Relaxed structures: ScPb2BiO6

In ScPb2BiO6, every Sc atom was replaced by Ga or In. Each began in the structure of ScPb2BiO6, and the atoms and the lattice relaxed within its symmetry.

GaPb2BiO6 (Fm-3m), held on the lattice of ScPb2BiO6, relaxed in PBE (VASP):
{"group": "Fm-3m", "cell": {"a": 8.364}, "sites": [["Bi", "4b", 0, 0, 0.5], ["Ga", "4a", 0, 0, 0], ["O", "24e", 0, 0, 0.2427], ["Pb", "8c", 0.25, 0.25, 0.25]]}
